Relaxed structures: ZrS

The outermost plane of S on both faces of a (100) film of ZrS was replaced by O, Se or Te. The film has 10 atoms in its cell. They relaxed, at the in-plane lattice that an earlier step gave it.

A (100) film of ZrS, about 9 Å thick, relaxed in PBEsol (our DFT code):
10
Lattice="3.5764 0 0 0 5.4077 0 0 0 20.1595" pbc="T T F"
S 0 1.478 6.3
Zr 0 4.307 6.73
Zr 1.788 1.102 8.115
S 1.788 3.885 8.346
S 0 1.612 10.08
Zr 0 4.438 10.08
S 1.788 3.885 11.814
Zr 1.788 1.102 12.044
Zr 0 4.307 13.43
S 0 1.478 13.86

A (100) film of ZrS, about 9 Å thick, relaxed in r2SCAN (VASP):
10
Lattice="3.5764 0 0 0 5.4077 0 0 0 20.1595" pbc="T T F"
S 0 1.512 6.218
Zr 0 4.346 6.66
Zr 1.788 1.084 8.046
S 1.788 3.871 8.315
S 0 1.561 10.08
Zr 0 4.406 10.08
S 1.788 3.871 11.844
Zr 1.788 1.084 12.113
Zr 0 4.346 13.499
S 0 1.512 13.941

A (100) film of ZrS, about 9 Å thick, relaxed in AM05 (SIESTA):
10
Lattice="3.5764 0 0 0 5.4077 0 0 0 20.1595" pbc="T T F"
S 0 1.467 6.276
Zr 0 4.294 6.724
Zr 1.788 1.11 8.109
S 1.788 3.888 8.343
S 0 1.624 10.08
Zr 0 4.45 10.08
S 1.788 3.888 11.817
Zr 1.788 1.11 12.051
Zr 0 4.294 13.436
S 0 1.467 13.884

A (100) film of ZrS, about 9 Å thick, with O for the outermost S, relaxed in PBEsol (our DFT code):
10
Lattice="3.5764 0 0 0 5.4077 0 0 0 20.5603" pbc="T T F"
Zr 0 4.667 6.962
O 0 1.26 7.157
Zr 1.788 1.078 8.371
S 1.788 3.796 8.479
S 0 1.625 10.28
Zr 0 4.365 10.28
S 1.788 3.796 12.081
Zr 1.788 1.078 12.189
O 0 1.26 13.404
Zr 0 4.667 13.599

A (100) film of ZrS, about 9 Å thick, with O for the outermost S, relaxed in r2SCAN (VASP):
10
Lattice="3.5764 0 0 0 5.4077 0 0 0 20.5603" pbc="T T F"
Zr 0 4.677 6.888
O 0 1.28 7.111
Zr 1.788 1.073 8.332
S 1.788 3.792 8.447
S 0 1.592 10.28
Zr 0 4.356 10.28
S 1.788 3.792 12.113
Zr 1.788 1.073 12.228
O 0 1.28 13.449
Zr 0 4.677 13.672

A (100) film of ZrS, about 9 Å thick, with Se for the outermost S, relaxed in PBEsol (our DFT code):
10
Lattice="3.5764 0 0 0 5.4077 0 0 0 20.5603" pbc="T T F"
Se 0 1.447 6.321
Zr 0 4.213 6.915
Zr 1.788 1.155 8.371
S 1.788 3.921 8.546
S 0 1.656 10.28
Zr 0 4.464 10.28
S 1.788 3.921 12.014
Zr 1.788 1.155 12.189
Zr 0 4.213 13.645
Se 0 1.447 14.24

A (100) film of ZrS, about 9 Å thick, with Se for the outermost S, relaxed in r2SCAN (VASP):
10
Lattice="3.5764 0 0 0 5.4077 0 0 0 20.5603" pbc="T T F"
Se 0 1.534 6.217
Zr 0 4.311 6.857
Zr 1.788 1.095 8.242
S 1.788 3.878 8.515
S 0 1.555 10.28
Zr 0 4.401 10.28
S 1.788 3.878 12.046
Zr 1.788 1.095 12.318
Zr 0 4.311 13.703
Se 0 1.534 14.344

A (100) film of ZrS, about 9 Å thick, with Te for the outermost S, relaxed in PBEsol (our DFT code):
10
Lattice="3.5764 0 0 0 5.4077 0 0 0 20.5603" pbc="T T F"
Te 0 1.356 6.019
Zr 0 4.081 6.912
Zr 1.788 1.234 8.379
S 1.788 4 8.548
S 0 1.728 10.28
Zr 0 4.522 10.28
S 1.788 4 12.012
Zr 1.788 1.234 12.181
Zr 0 4.081 13.648
Te 0 1.356 14.542

A (100) film of ZrS, about 9 Å thick, with Te for the outermost S, relaxed in r2SCAN (VASP):
10
Lattice="3.5764 0 0 0 5.4077 0 0 0 20.5603" pbc="T T F"
Te 0 1.511 5.903
Zr 0 4.252 6.857
Zr 1.788 1.148 8.258
S 1.788 3.903 8.514
S 0 1.567 10.28
Zr 0 4.397 10.28
S 1.788 3.903 12.046
Zr 1.788 1.148 12.303
Zr 0 4.252 13.703
Te 0 1.511 14.658

A (100) film of ZrS, about 9 Å thick, with Te for the outermost S, relaxed in AM05 (SIESTA):
10
Lattice="3.5764 0 0 0 5.4077 0 0 0 20.5603" pbc="T T F"
Te 0 1.352 5.982
Zr 0 4.076 6.908
Zr 1.788 1.239 8.372
S 1.788 4.001 8.545
S 0 1.732 10.28
Zr 0 4.526 10.28
S 1.788 4.001 12.015
Zr 1.788 1.239 12.188
Zr 0 4.076 13.653
Te 0 1.352 14.578
